Mg3Sn3Se2Te4 (C2/m)

Mg3Sn3Se2Te4 was built from Pb3Sn3Se2Te4 (C2/m; itself made from PbSnTe2 by substitution) by replacing Pb by Mg.

Method
VASP relaxed the cell in PBEsol, with PBE PAW potentials (Mg, Se, Sn_d, Te), a 450 eV cutoff, Gaussian smearing of 0.1 eV. That geometry also served for the hybrid HSE06 (VASP). A copy was also relaxed with the machine-learned potential PET-MAD-S 1.6.

Computing times, on virtual CPUs of a shared Intel Xeon server
Method | k-points | One run
PBEsol (VASP) | 7×4×7 | 3 min on 4 CPUs
r2SCAN (VASP) | 7×4×7 | 4.5 min on 8 CPUs
TM (VASP) | 7×4×7 | 4.7 min on 8 CPUs
HSE06 (VASP) | 4×2×4 | 9.2 min on 16 CPUs
PET-MAD-S 1.6 | n/a | under 1 s on 1 CPU
One run is the wall time to compute the 12-atom cell from scratch, at fixed geometry with those k-points, plus any analysis of its bands, orbitals and charges, which differs between methods.

Spin-orbit coupling is left out of the properties listed below, though the crystal holds Te.

Structure
Monoclinic, C2/m (No. 12), with a = 18.477 Å, b = 4.246 Å, c = 8.511 Å, β = 103.5°
Se 4i (0.1714, 0, 0.066)
Sn 2a (0, 0, 0), 4i (0.6664, 0, 0.329)
Te 4i (0.1635, 0, 0.593), 4i (0.4897, 0, 0.259)
Mg 4i (0.3236, 0, 0.137), 2c (0, 0, 1/2)

Sn has 2 Se at 3.09 to 3.10 and 4 Te at 3.06 to 3.18 Å.

Properties
Method | Band gap (eV) | Formation energy (eV/atom) | Volume per atom (Å³) | Bulk modulus (GPa)
PBEsol | 0.00 | −0.608 | 27.06 | n/a
HSE06 | 0.22 | n/a | n/a | n/a
PET-MAD-S 1.6 | n/a | −0.695 | 27.90 | 38

It has no band gap in PBEsol.

Stability
At 0 K, PET-MAD-S 1.6 finds no imaginary vibration in a supercell of 24 atoms.